Ti3Nb2Al2 (R-3m)

The starting structure is a calculated one from the Alexandria database (agm005550862).

The geometry is from r2SCAN (our DFT code, 500 eV cutoff) under symmetry constraints. Single-point runs followed with the hybrid HSE06 (our DFT code). Values from PBEsol (our DFT code) and the machine-learned potential PET-OMat-S follow a separate relaxation.

Computing times, on virtual CPUs of a shared AMD EPYC server
Method | k-points | One run
r2SCAN (our DFT code) | 9×9×9 | 60 s on 1 CPU
r2SCAN (VASP) | 9×9×9 | not given
PBEsol (our DFT code) | 9×9×9 | 42 s on 1 CPU
r2SCAN+rVV10 (VASP) | 9×9×9 | not given
SCAN+rVV10 (VASP) | 9×9×9 | not given
HSE06 (our DFT code) | 9×9×9 | 94 s on 8 CPUs
PET-OMat-S | n/a | under 1 s on 1 CPU
One run is the wall time to compute the 7-atom cell from scratch, at fixed geometry with those k-points, plus any analysis of its bands, orbitals and charges, which differs between methods.

HSE06 tends to make a metal's bands too wide and its moments too large, so a GGA is often nearer to measurement. The density of states is a broadened average over interpolated bands, and can be 20% or more from the value at the Fermi level itself.

The crystal is trigonal (R-3m). Its primitive cell in fractional coordinates:
a, b, c = 4.52, 4.52, 7.197 Å; α, β, γ = 71.7°, 90°, 60°
Al 0.2786 0.4428 0.8358
Al 0.7214 0.5572 0.1642
Ti 0 0 0
Ti 0.424 0.152 0.272
Ti 0.576 0.848 0.728
Nb 0.1392 0.7216 0.4177
Nb 0.8608 0.2784 0.5823

Property | r2SCAN | HSE06 | PBEsol | PET-OMat-S
Formation energy (eV/atom) | −0.263 | n/a | −0.228 | −0.246
Volume per atom (Å³) | 16.95 | n/a | 16.56 | 17.15
Bulk modulus (GPa) | n/a | n/a | 135 | 122
Density of states at E_F (states/eV per atom) | 1.11 | 0.87 | 1.19 | n/a
Shear modulus (GPa) | n/a | n/a | 40 | 50
Debye temperature from elasticity (K) | n/a | n/a | 354 | 397
Highest phonon at Γ (cm⁻¹) | n/a | n/a | 331 | 318

It has no band gap in r2SCAN, and the states at the Fermi level are mainly Ti d and Nb d. It has none in HSE06 either.

At 0 K, PBEsol finds no imaginary vibration at the zone centre.